Relaxed structures: In3Al2N2P3

Biaxial strain was applied to In3Al2N2P3 in the (0001) plane. Positive strain is tensile. Indices refer to the conventional cell of the ordered crystal (R3m). The atoms and the rest of the lattice relaxed, so that the only stress is the imposed one.

In3Al2N2P3 (R3m), relaxed in r2SCAN (VASP):
{"group": "R3m", "cell": {"a": 3.79, "c": 46.464}, "sites": [["Al", "3a", 0, 0, 0.4107], ["Al", "3a", 0, 0, 0.5971], ["In", "3a", 0, 0, 0.0049], ["In", "3a", 0, 0, 0.1912], ["In", "3a", 0, 0, 0.7979], ["N", "3a", 0, 0, 0.4509], ["N", "3a", 0, 0, 0.8443], ["P", "3a", 0, 0, 0.0591], ["P", "3a", 0, 0, 0.2463], ["P", "3a", 0, 0, 0.6476]]}

In3Al2N2P3 (R3m), relaxed in PBEsol (VASP):
{"group": "R3m", "cell": {"a": 3.779, "c": 46.404}, "sites": [["Al", "3a", 0, 0, 0.4029], ["Al", "3a", 0, 0, 0.5892], ["In", "3a", 0, 0, 0.2021], ["In", "3a", 0, 0, 0.809], ["In", "3a", 0, 0, 0.995], ["N", "3a", 0, 0, 0.1557], ["N", "3a", 0, 0, 0.5488], ["P", "3a", 0, 0, 0.3524], ["P", "3a", 0, 0, 0.754], ["P", "3a", 0, 0, 0.941]]}

In3Al2N2P3 (R3m), relaxed in GAM (VASP):
{"group": "R3m", "cell": {"a": 3.831, "c": 46.789}, "sites": [["Al", "3a", 0, 0, 0.4023], ["Al", "3a", 0, 0, 0.5904], ["In", "3a", 0, 0, 0.2021], ["In", "3a", 0, 0, 0.8076], ["In", "3a", 0, 0, 0.9958], ["N", "3a", 0, 0, 0.1553], ["N", "3a", 0, 0, 0.5501], ["P", "3a", 0, 0, 0.3522], ["P", "3a", 0, 0, 0.7526], ["P", "3a", 0, 0, 0.9415]]}

In3Al2N2P3 (R3m), -1% biaxial strain in the (0001) plane, relaxed in r2SCAN (VASP):
{"group": "R3m", "cell": {"a": 3.752, "c": 46.721}, "sites": [["Al", "3a", 0, 0, 0.4108], ["Al", "3a", 0, 0, 0.5973], ["In", "3a", 0, 0, 0.0051], ["In", "3a", 0, 0, 0.1914], ["In", "3a", 0, 0, 0.798], ["N", "3a", 0, 0, 0.4508], ["N", "3a", 0, 0, 0.8442], ["P", "3a", 0, 0, 0.0589], ["P", "3a", 0, 0, 0.2461], ["P", "3a", 0, 0, 0.6474]]}

In3Al2N2P3 (R3m), -1% biaxial strain in the (0001) plane, relaxed in PBEsol (VASP):
{"group": "R3m", "cell": {"a": 3.741, "c": 46.712}, "sites": [["Al", "3a", 0, 0, 0.411], ["Al", "3a", 0, 0, 0.5971], ["In", "3a", 0, 0, 0.0053], ["In", "3a", 0, 0, 0.1911], ["In", "3a", 0, 0, 0.7981], ["N", "3a", 0, 0, 0.4511], ["N", "3a", 0, 0, 0.8442], ["P", "3a", 0, 0, 0.0588], ["P", "3a", 0, 0, 0.2457], ["P", "3a", 0, 0, 0.6474]]}

In3Al2N2P3 (R3m), -1% biaxial strain in the (0001) plane, relaxed in GAM (VASP):
{"group": "R3m", "cell": {"a": 3.792, "c": 47.023}, "sites": [["Al", "3a", 0, 0, 0.4023], ["Al", "3a", 0, 0, 0.5902], ["In", "3a", 0, 0, 0.202], ["In", "3a", 0, 0, 0.8075], ["In", "3a", 0, 0, 0.9955], ["N", "3a", 0, 0, 0.1554], ["N", "3a", 0, 0, 0.5502], ["P", "3a", 0, 0, 0.3524], ["P", "3a", 0, 0, 0.7528], ["P", "3a", 0, 0, 0.9416]]}

In3Al2N2P3 (R3m), -2% biaxial strain in the (0001) plane, relaxed in r2SCAN (VASP):
{"group": "R3m", "cell": {"a": 3.714, "c": 46.978}, "sites": [["Al", "3a", 0, 0, 0.4026], ["Al", "3a", 0, 0, 0.5891], ["In", "3a", 0, 0, 0.2018], ["In", "3a", 0, 0, 0.8085], ["In", "3a", 0, 0, 0.9947], ["N", "3a", 0, 0, 0.1559], ["N", "3a", 0, 0, 0.5493], ["P", "3a", 0, 0, 0.3528], ["P", "3a", 0, 0, 0.7542], ["P", "3a", 0, 0, 0.9413]]}

In3Al2N2P3 (R3m), -2% biaxial strain in the (0001) plane, relaxed in PBEsol (VASP):
{"group": "R3m", "cell": {"a": 3.704, "c": 47.014}, "sites": [["Al", "3a", 0, 0, 0.4027], ["Al", "3a", 0, 0, 0.5888], ["In", "3a", 0, 0, 0.2017], ["In", "3a", 0, 0, 0.8088], ["In", "3a", 0, 0, 0.9944], ["N", "3a", 0, 0, 0.1559], ["N", "3a", 0, 0, 0.549], ["P", "3a", 0, 0, 0.3528], ["P", "3a", 0, 0, 0.7545], ["P", "3a", 0, 0, 0.9413]]}

In3Al2N2P3 (R3m), -2% biaxial strain in the (0001) plane, relaxed in GAM (VASP):
{"group": "R3m", "cell": {"a": 3.754, "c": 47.246}, "sites": [["Al", "3a", 0, 0, 0.4022], ["Al", "3a", 0, 0, 0.5901], ["In", "3a", 0, 0, 0.2019], ["In", "3a", 0, 0, 0.8074], ["In", "3a", 0, 0, 0.9953], ["N", "3a", 0, 0, 0.1555], ["N", "3a", 0, 0, 0.5502], ["P", "3a", 0, 0, 0.3526], ["P", "3a", 0, 0, 0.753], ["P", "3a", 0, 0, 0.9418]]}

In3Al2N2P3 (R3m), -3% biaxial strain in the (0001) plane, relaxed in r2SCAN (VASP):
{"group": "R3m", "cell": {"a": 3.677, "c": 47.258}, "sites": [["Al", "3a", 0, 0, 0.4024], ["Al", "3a", 0, 0, 0.5889], ["In", "3a", 0, 0, 0.2017], ["In", "3a", 0, 0, 0.8083], ["In", "3a", 0, 0, 0.9944], ["N", "3a", 0, 0, 0.156], ["N", "3a", 0, 0, 0.5494], ["P", "3a", 0, 0, 0.353], ["P", "3a", 0, 0, 0.7544], ["P", "3a", 0, 0, 0.9415]]}

In3Al2N2P3 (R3m), -3% biaxial strain in the (0001) plane, relaxed in PBEsol (VASP):
{"group": "R3m", "cell": {"a": 3.666, "c": 47.299}, "sites": [["Al", "3a", 0, 0, 0.4026], ["Al", "3a", 0, 0, 0.5887], ["In", "3a", 0, 0, 0.2016], ["In", "3a", 0, 0, 0.8086], ["In", "3a", 0, 0, 0.9941], ["N", "3a", 0, 0, 0.156], ["N", "3a", 0, 0, 0.5491], ["P", "3a", 0, 0, 0.353], ["P", "3a", 0, 0, 0.7548], ["P", "3a", 0, 0, 0.9415]]}

In3Al2N2P3 (R3m), -3% biaxial strain in the (0001) plane, relaxed in GAM (VASP):
{"group": "R3m", "cell": {"a": 3.716, "c": 47.476}, "sites": [["Al", "3a", 0, 0, 0.402], ["Al", "3a", 0, 0, 0.59], ["In", "3a", 0, 0, 0.2018], ["In", "3a", 0, 0, 0.8073], ["In", "3a", 0, 0, 0.9951], ["N", "3a", 0, 0, 0.1556], ["N", "3a", 0, 0, 0.5503], ["P", "3a", 0, 0, 0.3527], ["P", "3a", 0, 0, 0.7532], ["P", "3a", 0, 0, 0.9419]]}

In3Al2N2P3 (R3m), -3% biaxial strain in the (0001) plane, other dimensions held, relaxed in r2SCAN (VASP):
{"group": "R3m", "cell": {"a": 3.677, "c": 46.464}, "sites": [["Al", "3a", 0, 0, 0.4026], ["Al", "3a", 0, 0, 0.589], ["In", "3a", 0, 0, 0.2018], ["In", "3a", 0, 0, 0.8085], ["In", "3a", 0, 0, 0.9946], ["N", "3a", 0, 0, 0.1558], ["N", "3a", 0, 0, 0.5491], ["P", "3a", 0, 0, 0.3529], ["P", "3a", 0, 0, 0.7543], ["P", "3a", 0, 0, 0.9413]]}

In3Al2N2P3 (R3m), -3% biaxial strain in the (0001) plane, other dimensions held, relaxed in PBEsol (VASP):
{"group": "R3m", "cell": {"a": 3.666, "c": 46.404}, "sites": [["Al", "3a", 0, 0, 0.4029], ["Al", "3a", 0, 0, 0.5888], ["In", "3a", 0, 0, 0.2017], ["In", "3a", 0, 0, 0.8088], ["In", "3a", 0, 0, 0.9943], ["N", "3a", 0, 0, 0.1558], ["N", "3a", 0, 0, 0.5487], ["P", "3a", 0, 0, 0.353], ["P", "3a", 0, 0, 0.7547], ["P", "3a", 0, 0, 0.9414]]}

In3Al2N2P3 (R3m), -3% biaxial strain in the (0001) plane, other dimensions held, relaxed in GAM (VASP):
{"group": "R3m", "cell": {"a": 3.716, "c": 46.793}, "sites": [["Al", "3a", 0, 0, 0.4022], ["Al", "3a", 0, 0, 0.5901], ["In", "3a", 0, 0, 0.2019], ["In", "3a", 0, 0, 0.8074], ["In", "3a", 0, 0, 0.9952], ["N", "3a", 0, 0, 0.1554], ["N", "3a", 0, 0, 0.5501], ["P", "3a", 0, 0, 0.3527], ["P", "3a", 0, 0, 0.7532], ["P", "3a", 0, 0, 0.9418]]}
